NbMo4Pt2Al (P-4m2)

NbMo4Pt2Al was built from NbMo4Pt2Cu (P-4m2; itself made from Mo3Pt by substitution) by replacing Cu by Al.

Our DFT code relaxed the cell in r2SCAN, with our DFT code's soft PAW datasets, plane waves to 500 eV, Gaussian smearing of 0.1 eV. A copy was also relaxed with the hybrid HSE06 (our DFT code), PBEsol (our DFT code) and the machine-learned potential MACE-MPA-0.

Computing times, on virtual CPUs of a shared AMD EPYC server
Method | k-points | One run
r2SCAN (our DFT code) | 8×8×8 | 81 s on 1 CPU
r2SCAN (VASP) | 8×8×8 | not given
PBEsol (our DFT code) | 8×8×8 | 45 s on 1 CPU
r2SCAN+SOC (our DFT code) | 8×8×8 | 1.7 min on 2 CPUs
HSE06 (our DFT code) | 7×7×7 | 64 s on 6 CPUs
HISS (our DFT code) | 7×7×7 | 67 s on 6 CPUs
MACE-MPA-0 | n/a | under 1 s on 1 CPU
One run is the wall time to compute the 8-atom cell from scratch, at fixed geometry with those k-points, plus any analysis of its bands, orbitals and charges, which differs between methods.

HSE06 tends to make a metal's bands too wide and its moments too large, so a GGA is often nearer to measurement. The density of states is a broadened average over interpolated bands, and can be 20% or more from the value at the Fermi level itself.

The crystal is tetragonal (P-4m2). Its primitive cell in POSCAR format:
NbMo4Pt2Al
1.0
4.9493 0 0
0 4.9493 0
0 0 5.1229
Al Nb Mo Pt
1 1 4 2
Direct
0 0 0.5
0 0 0
0.2462 0.5 0.7578
0.7538 0.5 0.7578
0.5 0.7538 0.2422
0.5 0.2462 0.2422
0.5 0 0.7256
0 0.5 0.2744

Property | r2SCAN | HSE06 | PBEsol | MACE-MPA-0
Formation energy (eV/atom) | −0.247 | −0.247 | −0.239 | −0.255
Volume per atom (Å³) | 15.69 | 15.46 | 15.42 | 15.78
Bulk modulus (GPa) | n/a | n/a | 252 | 296
Density of states at E_F (states/eV per atom) | 0.78 | 0.61 | 0.82 | n/a
Shear modulus (GPa) | n/a | n/a | 86 | 77
Debye temperature from elasticity (K) | n/a | n/a | 360 | 344
Highest phonon at Γ (cm⁻¹) | n/a | 480 | 481 | 359

It has no band gap in r2SCAN, and the states at the Fermi level are mainly Mo d. It has none in HSE06 or HISS either.

At 0 K, PBEsol finds an imaginary vibration in a supercell of 144 atoms, which may only come from too few k-points, though HSE06 finds no imaginary vibration at the zone centre.